Relaxed structures from a DFT study of B on Ta's site in LiTaO3 (R3c)

They can include metastable forms and reference structures, such as a clean host or a free molecule. Learned potentials proposed many of the starting structures, and made any amorphous part.

A periodic cell (BLi16O48Ta15, charge +3, net moment 1 μB), relaxed in HSE06:
80
Lattice="5.1374 -8.8982 0 -5.1374 -8.8982 0 -5.1374 -2.9661 -9.201" pbc="T T T"
Li -7.644 -16.252 -9.151
Li -2.574 -16.32 -9.126
Li -5.064 -11.88 -9.132
Ta -5.093 -14.81 -8.462
Ta -7.688 -10.396 -8.494
Ta -2.496 -10.369 -8.485
Ta -5.138 -5.904 -8.505
O -4.278 -19.645 -7.562
B 0.05 -11.86 -7.592
O -1.32 -11.708 -7.637
O -4.537 -4.221 -7.607
O -4.104 -16.104 -7.455
O -6.724 -15.05 -7.478
O -1.596 -15.007 -7.477
O -4.491 -13.298 -7.452
O -6.721 -11.68 -7.457
O -4.095 -10.653 -7.475
O -7.12 -8.866 -7.474
O -1.896 -8.865 -7.465
O -4.092 -7.143 -7.473
Li -7.718 -13.383 -7.016
Li -5.064 -17.832 -6.928
Li -2.486 -13.273 -6.885
Li -5.105 -8.894 -6.902
Ta -2.526 -16.303 -6.174
Ta -5.139 -11.841 -6.162
Ta -2.541 -7.404 -6.184
O -3.586 -17.601 -5.191
O -3.09 -14.716 -5.194
O -6.199 -13.139 -5.18
O -5.749 -10.294 -5.221
O -3.545 -8.704 -5.211
O -0.904 -7.687 -5.181
O -6.037 -7.589 -5.197
O -3.145 -5.804 -5.217
Li -5.077 -14.821 -5.067
O -0.888 -12.902 -5.099
O -3.551 -12.096 -5.123
O -0.133 -11.816 -4.966
O -0.775 -10.676 -5.041
Li -5.075 -5.859 -4.559
Li -2.692 -10.414 -4.489
Li -2.451 -19.086 -4.425
Ta -5.094 -8.855 -3.92
Ta -2.694 -13.339 -3.767
Ta 0.081 -8.761 -3.778
Ta -2.421 -4.638 -3.748
O 0.973 -13.561 -2.954
O -1.992 -2.933 -3.005
O -1.567 -18.016 -2.878
O -1.538 -14.592 -2.918
O -1.952 -11.814 -2.865
O 1.05 -10.196 -2.943
O -4.107 -10.133 -2.863
O -1.563 -9.12 -2.905
O -4.493 -7.376 -2.86
O -4.264 -13.525 -2.794
O 0.733 -7.349 -2.791
O -1.538 -5.886 -2.768
Li -2.43 -16.3 -2.28
Li 0.035 -11.864 -2.277
Li -5.173 -11.757 -2.329
Li -2.587 -7.526 -2.246
Ta 0.035 -14.767 -1.576
Ta -2.497 -10.397 -1.554
Ta 2.547 -10.396 -1.578
Ta 0.056 -5.935 -1.435
Li -5.11 -8.895 -1.112
O -1.004 -16.107 -0.679
O -3.146 -8.804 -0.667
O -0.897 -1.751 -0.707
O -0.603 -13.263 -0.6
O 1.593 -11.705 -0.593
O -0.88 -10.562 -0.569
O 1.991 -8.867 -0.583
O -3.497 -6.128 -0.558
O -3.529 -11.649 -0.548
O -0.942 -7.252 -0.496
O 1.693 -6.112 -0.513
O -0.622 -4.42 -0.513

A periodic cell (BLi16O48Ta15, charge +2), relaxed in HSE06:
80
Lattice="5.1374 -8.8982 0 -5.1374 -8.8982 0 -5.1374 -2.9661 -9.201" pbc="T T T"
Li -7.643 -16.267 -9.152
Li -5.087 -11.866 -9.131
Li -7.677 -7.426 -9.12
Ta -7.721 -10.393 -8.466
Ta -2.495 -10.386 -8.478
Ta -5.13 -5.878 -8.479
Ta -5.083 -14.818 -8.446
O -1.335 -11.684 -7.635
O -4.252 -19.653 -7.502
O -4.112 -16.122 -7.457
O -6.735 -15.045 -7.496
O -1.608 -15.029 -7.501
O -4.486 -13.296 -7.458
O -6.716 -11.683 -7.472
O -4.111 -10.645 -7.487
O -7.111 -8.863 -7.479
O -1.923 -8.846 -7.497
O -4.104 -7.145 -7.472
O -4.569 -4.244 -7.516
B 0.024 -11.855 -7.271
Li -7.705 -13.386 -7.011
Li -5.115 -8.89 -6.874
Li -2.415 -13.278 -6.809
Li 0.014 -9.025 -6.807
Ta -2.535 -16.304 -6.165
Ta -5.134 -11.839 -6.164
Ta -2.537 -7.403 -6.19
O -0.146 -11.792 -5.473
O -3.568 -17.609 -5.186
O -3.083 -14.717 -5.2
O -6.213 -13.125 -5.187
O -0.986 -12.921 -5.218
O -0.748 -10.532 -5.191
O -5.745 -10.288 -5.227
O -3.548 -8.693 -5.213
O -0.909 -7.701 -5.192
O -6.042 -7.595 -5.197
O -3.149 -5.798 -5.231
O -3.565 -12.069 -5.115
Li -5.035 -14.847 -4.722
Li 0.032 -14.687 -4.633
Li -2.607 -10.403 -4.553
Li -2.431 -19.078 -4.433
Ta -5.08 -8.857 -3.887
Ta -2.618 -13.306 -3.806
Ta 0.052 -8.858 -3.818
Ta -2.437 -4.621 -3.766
O 0.963 -13.543 -2.97
O -1.977 -2.934 -2.997
O -1.581 -18.017 -2.894
O -1.52 -14.596 -2.934
O -4.222 -13.565 -2.853
O -1.93 -11.804 -2.853
O -4.103 -10.153 -2.87
O 1.048 -10.238 -2.943
O -1.585 -9.12 -2.9
O -4.47 -7.367 -2.867
O 0.68 -7.389 -2.842
O -1.535 -5.869 -2.807
Li -2.462 -16.298 -2.302
Li 0.023 -11.873 -2.321
Li -5.146 -11.799 -2.305
Li -2.569 -7.511 -2.211
Ta 0.031 -14.769 -1.584
Ta 2.555 -10.401 -1.577
Ta -2.497 -10.386 -1.549
Ta 0.064 -5.947 -1.457
Li -5.129 -8.886 -0.823
O -1.004 -16.101 -0.681
O -0.896 -1.741 -0.69
O -0.595 -13.26 -0.613
O 1.603 -11.705 -0.587
O -0.884 -10.558 -0.566
O 1.987 -8.869 -0.596
O -3.157 -8.805 -0.647
O -3.498 -6.129 -0.565
O -3.53 -11.639 -0.54
O -0.965 -7.236 -0.514
O 1.698 -6.133 -0.55
O -0.586 -4.412 -0.546

A periodic cell (BLi16O48Ta15, charge +1, net moment 1 μB), relaxed in HSE06:
80
Lattice="5.1374 -8.8982 0 -5.1374 -8.8982 0 -5.1374 -2.9661 -9.201" pbc="T T T"
Li -2.588 -16.33 -9.184
Li -2.574 -7.456 -9.158
Li -5.133 -11.922 -9.138
Li -5.137 -3.133 -9.02
Ta -5.17 -14.841 -8.491
Ta -5.094 -5.96 -8.508
Ta -7.817 -10.432 -8.392
Ta -2.547 -10.379 -8.445
O -4.366 -4.501 -7.775
O -4.111 -16.078 -7.492
O -6.791 -15.054 -7.529
O -1.615 -15.017 -7.513
O -4.544 -13.29 -7.523
O -4.168 -10.65 -7.471
O -7.115 -8.882 -7.495
O -1.95 -8.816 -7.541
O -4.137 -7.312 -7.523
O -4.323 -19.445 -7.374
O -6.766 -11.691 -7.426
O -1.381 -11.516 -7.308
Li -2.566 -13.324 -6.953
Li -2.652 -4.496 -6.964
Li -5.14 -8.942 -6.878
Li -5.158 -17.577 -6.826
B -0.259 -11.033 -6.497
Ta -2.497 -16.289 -6.207
Ta -5.154 -11.904 -6.161
Ta -2.614 -7.418 -6.187
O 0.32 -12.271 -5.653
O -0.628 -10.162 -5.433
O -3.566 -17.499 -5.187
O -2.998 -14.668 -5.231
O -6.181 -13.183 -5.167
O -3.48 -12.135 -5.203
O -5.76 -10.353 -5.214
O -3.564 -8.73 -5.192
O -6.028 -7.65 -5.219
O -0.959 -7.566 -5.223
O -3.237 -5.846 -5.245
O -3.631 -3.109 -5.209
Li -2.506 -10.421 -4.66
Li -2.577 -19.153 -4.556
Li -0.032 -6.001 -4.563
Li -5.039 -6.11 -4.44
Ta -5.142 -8.949 -3.867
Ta -0.035 -8.91 -3.934
Ta -2.765 -13.368 -3.751
Ta -2.548 -4.583 -3.806
O -1.904 -11.84 -3.002
O 0.992 -10.201 -2.963
O -1.66 -9.164 -2.955
O -2.009 -2.966 -2.962
O -1.659 -18.038 -2.931
O -1.58 -14.63 -2.934
O -4.332 -13.589 -2.874
O 0.895 -13.608 -2.94
O -4.148 -10.243 -2.904
O -4.533 -7.391 -2.912
O 0.583 -7.379 -2.92
O -1.629 -5.877 -2.849
Li -0.003 -11.884 -2.319
Li 2.546 -7.448 -2.319
Li -2.637 -7.531 -2.23
Li -0.084 -2.978 -2.207
Ta -0.027 -14.865 -1.552
Ta -2.584 -10.422 -1.589
Ta 2.542 -10.413 -1.589
Ta -0.059 -6.065 -1.47
O -3.56 -11.81 -0.735
O -0.949 -1.792 -0.686
O -1.027 -16.173 -0.607
O -0.64 -13.332 -0.601
O 1.526 -11.714 -0.642
O -0.945 -10.613 -0.63
O -3.197 -8.888 -0.595
O -3.542 -6.196 -0.566
O 1.622 -6.214 -0.582
O -0.689 -4.506 -0.642
O 1.991 -8.919 -0.522
O -1.049 -7.322 -0.498

A periodic cell (BLi16O48Ta15), relaxed in HSE06:
80
Lattice="5.1374 -8.8982 0 -5.1374 -8.8982 0 -5.1374 -2.9661 -9.201" pbc="T T T"
Li -2.653 -16.375 -9.165
Li -5.183 -11.882 -9.175
Li -2.558 -7.433 -9.191
Li -0.143 -11.932 -8.827
Ta -5.143 -14.836 -8.466
Ta -2.65 -10.357 -8.534
Ta -5.2 -6.051 -8.529
Ta -7.795 -10.444 -8.379
O -1.733 -11.681 -7.791
O -1.96 -8.821 -7.558
O -4.142 -16.13 -7.469
O -6.776 -15.041 -7.509
O -1.632 -15.02 -7.462
O -4.502 -13.288 -7.532
O -6.687 -11.709 -7.481
O -4.283 -10.562 -7.528
O -7.134 -8.873 -7.483
O -4.163 -7.28 -7.496
O -4.568 -4.459 -7.373
O -4.147 -19.674 -7.226
Li -2.369 -13.199 -6.934
Li -0.103 -9.028 -6.861
Li -5.182 -8.929 -6.851
Li -2.609 -4.451 -6.832
Ta -2.562 -16.303 -6.156
O -0.123 -12.812 -6.237
Ta -5.1 -11.877 -6.204
Ta -2.581 -7.44 -6.203
B 0.574 -11.476 -5.914
O -3.377 -12.115 -5.267
O -0.942 -7.764 -5.254
O -3.14 -5.854 -5.251
O -3.128 -14.732 -5.18
O -6.089 -13.164 -5.192
O -0.321 -10.546 -5.213
O -5.698 -10.35 -5.198
O -3.55 -8.736 -5.191
O -6.045 -7.634 -5.22
O -3.381 -2.987 -5.176
O -3.522 -17.567 -5.121
Li -2.388 -10.49 -4.74
Li -5.029 -5.936 -4.651
Li -0.144 -6.048 -4.591
Li -7.598 -10.318 -4.503
Ta 0.011 -9.009 -3.912
Ta -5.118 -8.908 -3.864
Ta -2.595 -4.341 -3.921
Ta -2.797 -13.335 -3.773
O -1.557 -14.565 -3.016
O 0.913 -13.539 -2.974
O -1.627 -18.025 -2.923
O -1.974 -11.838 -2.923
O -4.162 -10.208 -2.852
O 1.01 -10.225 -2.86
O -1.647 -9.185 -2.949
O -4.491 -7.351 -2.925
O 0.535 -7.366 -2.948
O -1.618 -5.727 -2.915
O -1.928 -2.901 -2.869
O -4.345 -13.473 -2.849
Li -0.034 -11.881 -2.283
Li -2.599 -7.423 -2.334
Li 2.522 -7.419 -2.298
Li -0.094 -2.877 -2.226
Ta -0.023 -14.827 -1.607
Ta -2.591 -10.371 -1.56
Ta -0.124 -6.034 -1.583
Ta 2.548 -10.355 -1.534
O -1.12 -16.059 -0.728
O 1.829 -8.798 -0.728
O 1.55 -6.077 -0.711
O -0.609 -13.271 -0.642
O 1.572 -11.687 -0.577
O -0.956 -10.601 -0.607
O -1.095 -7.279 -0.579
O -0.725 -4.45 -0.554
O -0.944 -1.714 -0.578
O -3.597 -11.672 -0.544
O -3.227 -8.881 -0.546
O -3.605 -6.206 -0.512

A periodic cell (BLi16O48Ta15, charge -1, net moment 1 μB), relaxed in HSE06:
80
Lattice="5.1374 -8.8982 0 -5.1374 -8.8982 0 -5.1374 -2.9661 -9.201" pbc="T T T"
Li -0.004 -11.829 -8.722
Ta -5.186 -6.086 -8.598
Ta -5.137 -14.821 -8.469
Ta -7.752 -10.351 -8.482
Ta -2.558 -10.446 -8.487
O -4.283 -4.478 -7.786
O -1.654 -11.74 -7.654
O -4.179 -19.362 -7.646
O -7.031 -8.776 -7.562
O -4.146 -7.305 -7.551
O -4.102 -16.098 -7.501
O -6.763 -15.064 -7.508
O -1.562 -14.981 -7.487
O -4.523 -13.295 -7.512
O -6.714 -11.654 -7.503
O -4.246 -10.582 -7.545
O -1.954 -8.869 -7.526
Li -5.143 -8.924 -6.892
Li -2.357 -13.253 -6.8
Li -0.077 -9.141 -6.833
Li -2.652 -4.316 -6.785
Ta -2.555 -16.332 -6.202
Ta -5.14 -11.841 -6.227
Ta -2.58 -7.444 -6.222
O -3.087 -14.733 -5.255
O -6.231 -13.107 -5.255
O -0.939 -7.751 -5.257
O -3.202 -5.896 -5.252
O -3.55 -17.62 -5.216
O -3.512 -12.066 -5.224
O -5.771 -10.319 -5.229
O -3.57 -8.738 -5.222
O -6.056 -7.619 -5.221
O -0.859 -12.951 -5.088
O 1.376 -12.07 -5.104
B 0.003 -11.865 -5.127
O -0.51 -10.569 -5.069
Li -2.518 -10.421 -4.662
Li -2.61 -1.541 -4.658
Li -0.001 -14.769 -4.64
Li -0.012 -5.924 -4.602
Ta -2.555 -13.318 -3.89
Ta 0.005 -8.955 -3.902
Ta -5.14 -8.897 -3.888
Ta -2.608 -4.455 -3.896
O -4.208 -13.544 -2.977
O 0.646 -7.375 -2.993
O -1.566 -5.76 -2.99
O -1.968 -2.91 -2.959
O -1.632 -18.006 -2.921
O -1.553 -14.635 -2.937
O 0.931 -13.561 -2.896
O -1.954 -11.816 -2.871
O -4.142 -10.202 -2.906
O 0.996 -10.206 -2.882
O -1.633 -9.122 -2.936
O -4.501 -7.368 -2.931
Li -5.171 -11.868 -2.356
Li -2.561 -7.4 -2.279
Li 2.578 -7.407 -2.27
Li -0.005 -11.879 -2.174
Ta 0.031 -6.004 -1.651
Ta 0.005 -14.85 -1.587
Ta -2.573 -10.351 -1.582
Ta 2.576 -10.369 -1.585
O 1.893 -8.827 -0.694
O -0.968 -7.248 -0.693
O -3.461 -6.114 -0.692
O 1.636 -6.11 -0.698
O -0.669 -4.425 -0.704
O -1.025 -16.116 -0.639
O -0.605 -13.299 -0.615
O -3.566 -11.687 -0.598
O 1.563 -11.678 -0.615
O -0.94 -10.592 -0.608
O -3.158 -8.819 -0.645
O -0.945 -1.752 -0.642
Li -2.533 -13.39 -0.006
Li 2.527 -13.361 -0.048
Li -0.014 -8.881 -0.006

A periodic cell (BLi16O48Ta15, charge -2), relaxed in HSE06:
80
Lattice="5.1374 -8.8982 0 -5.1374 -8.8982 0 -5.1374 -2.9661 -9.201" pbc="T T T"
Li -0.001 -11.863 -8.615
Ta -5.14 -14.83 -8.472
Ta -7.75 -10.366 -8.497
Ta -2.566 -10.435 -8.493
Ta -5.093 -5.897 -8.493
O -4.179 -19.359 -7.646
O -1.689 -11.731 -7.644
O -7.031 -8.816 -7.552
O -4.399 -4.497 -7.648
O -4.127 -16.119 -7.501
O -6.76 -15.054 -7.506
O -1.611 -15.045 -7.526
O -4.521 -13.304 -7.511
O -6.715 -11.67 -7.518
O -4.255 -10.578 -7.55
O -1.946 -8.871 -7.532
O -4.122 -7.298 -7.548
Li -5.138 -8.902 -6.923
Li -2.312 -13.286 -6.812
Li -0.069 -9.135 -6.821
Li -2.732 -4.292 -6.825
Ta -2.542 -16.324 -6.234
Ta -5.143 -11.844 -6.233
Ta -2.589 -7.437 -6.233
O -3.08 -14.731 -5.264
O -6.235 -13.106 -5.26
O -0.94 -7.753 -5.261
O -3.55 -17.613 -5.228
O -3.519 -12.064 -5.225
O -5.779 -10.325 -5.233
O -3.57 -8.742 -5.229
O -6.053 -7.619 -5.227
O -3.194 -5.907 -5.233
O -0.86 -12.955 -5.088
O 1.378 -12.062 -5.083
B 0.002 -11.863 -5.135
O -0.511 -10.571 -5.084
Li 0.002 -14.761 -4.664
Li 2.513 -10.421 -4.662
Li -2.506 -10.416 -4.649
Li 0.001 -5.934 -4.569
Ta -2.55 -13.321 -3.896
Ta -5.141 -8.898 -3.899
Ta 0.018 -8.929 -3.896
Ta -2.603 -4.449 -3.896
O -4.201 -13.558 -2.996
O 0.635 -7.373 -2.998
O -1.567 -5.759 -2.993
O -1.954 -2.916 -2.95
O -1.631 -18.001 -2.927
O -1.551 -14.637 -2.938
O 0.936 -13.561 -2.894
O -1.935 -11.816 -2.898
O -4.14 -10.206 -2.925
O 1.006 -10.206 -2.89
O -1.628 -9.131 -2.946
O -4.498 -7.375 -2.933
Li -2.535 -7.414 -2.282
Li 2.545 -7.391 -2.28
Li -0.012 -2.997 -2.284
Li 0 -11.869 -2.186
Ta 0.013 -14.857 -1.586
Ta -2.59 -10.38 -1.587
Ta 2.582 -10.368 -1.586
Ta 0 -5.933 -1.608
O -3.563 -11.75 -0.695
O 1.89 -8.83 -0.697
O -0.977 -7.253 -0.702
O -3.453 -6.112 -0.689
O 1.639 -6.123 -0.705
O -0.649 -4.417 -0.704
O -1.018 -16.116 -0.636
O -0.609 -13.307 -0.62
O 1.565 -11.674 -0.614
O -0.944 -10.607 -0.614
O -3.163 -8.848 -0.642
O -0.943 -1.726 -0.64
Li -0.038 -8.875 -0.027
Li 2.574 -4.502 -0.029
Li -2.52 -4.427 -0.025

A periodic cell (BLi16O48Ta15, charge -1, net moment 1 μB), relaxed in HSE06:
80
Lattice="5.1374 -8.8982 0 -5.1374 -8.8982 0 -5.1374 -2.9661 -9.201" pbc="T T T"
Li -2.571 -7.46 -9.199
Li -0.042 -11.884 -8.715
Ta -7.548 -10.351 -8.593
Ta -5.153 -14.837 -8.471
Ta -2.587 -10.436 -8.479
Ta -5.087 -5.887 -8.49
O -4.259 -19.247 -7.807
O -4.413 -4.454 -7.665
O -1.691 -11.726 -7.64
O -4.294 -10.594 -7.561
O -7.01 -8.829 -7.559
O -4.12 -16.112 -7.5
O -6.771 -15.057 -7.506
O -1.608 -15.049 -7.526
O -4.566 -13.283 -7.522
O -6.806 -11.654 -7.464
O -1.965 -8.869 -7.53
O -4.123 -7.282 -7.54
Li -5.119 -8.894 -6.89
Li -2.287 -13.296 -6.827
Li -0.09 -9.021 -6.809
Li -2.754 -4.332 -6.799
Ta -2.539 -16.314 -6.227
Ta -5.129 -11.858 -6.195
Ta -2.594 -7.438 -6.226
O -3.079 -14.729 -5.264
O -0.938 -7.754 -5.269
O -3.548 -17.624 -5.248
O -6.224 -13.116 -5.242
O -3.513 -12.058 -5.217
O -5.776 -10.327 -5.226
O -3.577 -8.74 -5.224
O -6.052 -7.619 -5.223
O -3.196 -5.9 -5.23
O -0.858 -12.961 -5.075
O 1.381 -12.071 -5.087
B 0.008 -11.868 -5.131
O -0.496 -10.576 -5.111
Li -2.488 -10.398 -4.656
Li -5.121 -5.879 -4.663
Li 2.526 -10.423 -4.633
Li -0.01 -5.96 -4.604
Ta -2.523 -13.321 -3.902
Ta -5.145 -8.903 -3.89
Ta 0.026 -8.934 -3.904
Ta -2.608 -4.454 -3.881
O -4.205 -13.552 -2.993
O -1.624 -9.147 -2.964
O 0.632 -7.375 -2.998
O -1.579 -5.778 -2.975
O -1.636 -18.008 -2.928
O -1.555 -14.644 -2.929
O 0.939 -13.577 -2.867
O -1.929 -11.824 -2.897
O -4.137 -10.204 -2.917
O 1.012 -10.211 -2.897
O -4.503 -7.376 -2.918
O -1.953 -2.919 -2.946
Li -2.552 -7.451 -2.366
Li 2.543 -7.426 -2.261
Li -0.013 -2.962 -2.278
Li 0.01 -11.87 -2.176
Ta 0.041 -5.872 -1.651
Ta -0.023 -14.867 -1.575
Ta -2.584 -10.389 -1.593
Ta 2.582 -10.38 -1.585
O -3.565 -11.747 -0.691
O -3.123 -8.835 -0.653
O 1.896 -8.832 -0.7
O -0.956 -7.268 -0.691
O 1.628 -6.118 -0.701
O -0.66 -4.422 -0.703
O -1.051 -16.132 -0.644
O -0.622 -13.314 -0.61
O 1.559 -11.674 -0.61
O -0.935 -10.614 -0.624
O -3.503 -6.142 -0.599
O -0.936 -1.726 -0.642
Li 0.051 -8.947 -0.063
Li 2.594 -13.298 -0.002

A periodic cell (BLi16O48Ta15, charge +4), relaxed in DD-RSH-CAM:
80
Lattice="5.1374 -8.8982 0 -5.1374 -8.8982 0 -5.1374 -2.9661 -9.201" pbc="T T T"
Li -7.66 -16.253 -9.144
Li -2.585 -16.316 -9.132
Li -5.061 -11.887 -9.142
Ta -5.108 -14.812 -8.502
Ta -7.691 -10.397 -8.494
Ta -2.505 -10.364 -8.486
Ta -5.13 -5.898 -8.499
O -4.296 -19.648 -7.588
B 0.042 -11.855 -7.631
O -1.32 -11.707 -7.615
O -4.544 -4.204 -7.626
O -4.08 -10.686 -7.458
O -7.169 -8.863 -7.464
O -4.062 -7.102 -7.462
O -4.101 -16.046 -7.426
O -6.682 -15.069 -7.431
O -1.569 -14.996 -7.44
O -4.544 -13.319 -7.432
O -6.734 -11.659 -7.433
O -1.899 -8.886 -7.439
Li -5.058 -17.771 -6.999
Li -7.703 -13.392 -7.029
Li -2.572 -13.299 -7.011
Li -5.101 -8.89 -6.908
Ta -2.516 -16.293 -6.174
Ta -5.156 -11.835 -6.167
Ta -2.538 -7.422 -6.173
Li -5.103 -14.815 -5.619
O -3.59 -17.566 -5.166
O -3.108 -14.72 -5.182
O -6.193 -13.135 -5.175
O -5.737 -10.299 -5.205
O -3.552 -8.701 -5.197
O -0.893 -7.694 -5.174
O -6.039 -7.606 -5.188
O -3.105 -5.836 -5.171
O -0.735 -12.876 -5.089
O -3.548 -12.13 -5.128
O -0.133 -11.822 -5.003
O -0.779 -10.798 -4.997
Li -2.784 -10.432 -4.457
Li -4.995 -5.996 -4.469
Li -2.447 -19.069 -4.414
Ta -5.105 -8.863 -3.922
Ta -2.809 -13.374 -3.74
Ta 0.13 -8.657 -3.738
Ta -2.374 -4.656 -3.729
O -1.531 -14.542 -2.95
O 1.001 -13.576 -2.955
O 1.064 -10.158 -2.959
O -2.001 -2.947 -2.986
O -1.554 -18.032 -2.869
O -1.971 -11.819 -2.936
O -4.093 -10.119 -2.867
O -1.518 -9.144 -2.935
O -4.521 -7.368 -2.866
O -4.3 -13.488 -2.709
O 0.777 -7.306 -2.715
O -1.537 -5.895 -2.702
Li -2.394 -16.299 -2.266
Li -5.195 -11.717 -2.307
Li -2.603 -7.548 -2.278
Li 0.049 -11.856 -2.235
Ta 0.031 -14.763 -1.581
Ta -2.499 -10.397 -1.58
Ta 2.551 -10.392 -1.585
Ta 0.038 -5.929 -1.374
Li -5.112 -8.889 -1.117
O -1.03 -16.083 -0.694
O -3.111 -8.804 -0.692
O -0.905 -1.768 -0.706
O -0.604 -13.263 -0.599
O 1.582 -11.692 -0.594
O -3.526 -11.628 -0.559
O -0.884 -10.582 -0.589
O 2.011 -8.881 -0.564
O -3.526 -6.138 -0.548
O 1.673 -6.107 -0.456
O -0.63 -4.424 -0.451
O -0.942 -7.248 -0.449

A periodic cell (BLi16O48Ta15, charge +3, net moment 1 μB), relaxed in DD-RSH-CAM:
80
Lattice="5.1374 -8.8982 0 -5.1374 -8.8982 0 -5.1374 -2.9661 -9.201" pbc="T T T"
Li -7.647 -16.23 -9.159
Li -2.582 -16.333 -9.13
Li -5.051 -11.873 -9.136
Ta -5.091 -14.802 -8.486
Ta -7.676 -10.395 -8.501
Ta -2.49 -10.368 -8.481
Ta -5.135 -5.891 -8.497
O -4.262 -19.646 -7.567
B 0.06 -11.849 -7.588
O -1.3 -11.685 -7.639
O -4.542 -4.208 -7.616
O -4.097 -16.067 -7.452
O -6.697 -15.068 -7.467
O -1.578 -15.004 -7.463
O -6.716 -11.665 -7.463
O -4.075 -10.686 -7.466
O -7.147 -8.856 -7.477
O -1.895 -8.881 -7.451
O -4.073 -7.111 -7.471
O -4.523 -13.318 -7.43
Li -5.055 -17.808 -6.967
Li -7.694 -13.375 -7.05
Li -5.11 -8.892 -6.873
Li -2.439 -13.269 -6.845
Ta -2.519 -16.298 -6.176
Ta -5.145 -11.831 -6.157
Ta -2.543 -7.41 -6.183
Li -5.084 -14.8 -5.417
O -3.599 -17.57 -5.19
O -3.099 -14.725 -5.193
O -6.223 -13.128 -5.195
O -5.739 -10.286 -5.227
O -3.558 -8.698 -5.219
O -0.907 -7.689 -5.181
O -6.047 -7.608 -5.199
O -3.12 -5.835 -5.19
O -0.985 -12.988 -5.112
O -3.595 -12.113 -5.094
O -0.823 -10.783 -5.026
O -0.207 -11.879 -4.928
Li -2.738 -10.454 -4.482
Li -5.059 -5.84 -4.538
Li -2.459 -19.035 -4.421
Ta -5.091 -8.851 -3.917
Ta -2.698 -13.369 -3.759
Ta 0.098 -8.71 -3.761
Ta -2.397 -4.648 -3.741
O 0.985 -13.591 -2.967
O 1.064 -10.165 -2.959
O -2.002 -2.951 -2.988
O -1.561 -18.036 -2.893
O -1.549 -14.597 -2.891
O -1.98 -11.823 -2.87
O -4.093 -10.117 -2.872
O -1.54 -9.13 -2.914
O -4.514 -7.378 -2.86
O -4.245 -13.53 -2.744
O 0.737 -7.349 -2.74
O -1.529 -5.867 -2.733
Li -2.394 -16.314 -2.257
Li 0.047 -11.873 -2.308
Li -5.164 -11.733 -2.32
Li -2.597 -7.54 -2.246
Ta 0.031 -14.765 -1.575
Ta -2.489 -10.396 -1.566
Ta 2.552 -10.393 -1.589
Ta 0.068 -5.91 -1.417
Li -5.099 -8.888 -1.067
O -1.01 -16.098 -0.682
O -3.121 -8.794 -0.685
O -0.902 -1.76 -0.712
O -0.592 -13.26 -0.61
O 1.582 -11.688 -0.607
O -0.885 -10.563 -0.573
O 2.018 -8.876 -0.582
O -3.516 -6.135 -0.555
O -3.529 -11.612 -0.545
O -0.945 -7.225 -0.478
O 1.683 -6.119 -0.476
O -0.605 -4.411 -0.483

A periodic cell (BLi16O48Ta15, charge +2), relaxed in DD-RSH-CAM:
80
Lattice="5.1374 -8.8982 0 -5.1374 -8.8982 0 -5.1374 -2.9661 -9.201" pbc="T T T"
Li -7.641 -16.266 -9.158
Li -5.09 -11.868 -9.135
Li -7.678 -7.426 -9.123
Ta -7.724 -10.394 -8.468
Ta -2.497 -10.388 -8.482
Ta -5.128 -5.878 -8.483
Ta -5.084 -14.818 -8.447
O -1.329 -11.672 -7.65
O -4.252 -19.668 -7.514
O -4.101 -16.099 -7.454
O -6.726 -15.061 -7.494
O -1.594 -15.045 -7.497
O -4.512 -13.297 -7.455
O -6.711 -11.666 -7.47
O -4.099 -10.667 -7.484
O -7.138 -8.866 -7.474
O -1.943 -8.849 -7.496
O -4.091 -7.123 -7.468
O -4.588 -4.24 -7.528
B 0.019 -11.855 -7.289
Li -7.702 -13.388 -7.026
Li -5.118 -8.89 -6.876
Li -2.406 -13.281 -6.81
Li 0.009 -9.034 -6.806
Ta -2.536 -16.302 -6.165
Ta -5.135 -11.84 -6.164
Ta -2.534 -7.404 -6.191
O -0.173 -11.787 -5.492
O -3.577 -17.588 -5.179
O -3.066 -14.718 -5.196
O -6.22 -13.109 -5.18
O -0.995 -12.894 -5.219
O -0.753 -10.542 -5.19
O -5.725 -10.29 -5.224
O -3.556 -8.677 -5.21
O -0.917 -7.716 -5.188
O -6.053 -7.615 -5.194
O -3.125 -5.805 -5.22
O -3.579 -12.088 -5.11
Li -5.027 -14.85 -4.737
Li 0.037 -14.684 -4.639
Li -2.609 -10.411 -4.564
Li -2.419 -19.056 -4.429
Ta -5.076 -8.857 -3.887
Ta -2.62 -13.304 -3.803
Ta 0.053 -8.854 -3.814
Ta -2.429 -4.625 -3.759
O 0.976 -13.561 -2.965
O -1.99 -2.939 -2.986
O -1.57 -18.031 -2.892
O -1.51 -14.578 -2.932
O 1.058 -10.221 -2.942
O -4.093 -10.14 -2.87
O -1.573 -9.132 -2.892
O -4.486 -7.372 -2.858
O -4.207 -13.578 -2.846
O -1.948 -11.805 -2.847
O 0.665 -7.391 -2.836
O -1.524 -5.858 -2.799
Li -2.456 -16.299 -2.31
Li 0.024 -11.874 -2.333
Li -5.142 -11.792 -2.309
Li -2.57 -7.515 -2.216
Ta 0.032 -14.771 -1.583
Ta 2.557 -10.401 -1.576
Ta -2.498 -10.385 -1.549
Ta 0.063 -5.948 -1.455
Li -5.13 -8.885 -0.835
O -1.013 -16.091 -0.686
O -3.144 -8.802 -0.651
O -0.9 -1.752 -0.692
O -0.577 -13.264 -0.608
O 1.596 -11.685 -0.581
O -0.895 -10.571 -0.561
O 2.001 -8.871 -0.595
O -3.507 -6.142 -0.564
O -3.537 -11.623 -0.538
O -0.971 -7.22 -0.508
O 1.687 -6.149 -0.548
O -0.567 -4.414 -0.541
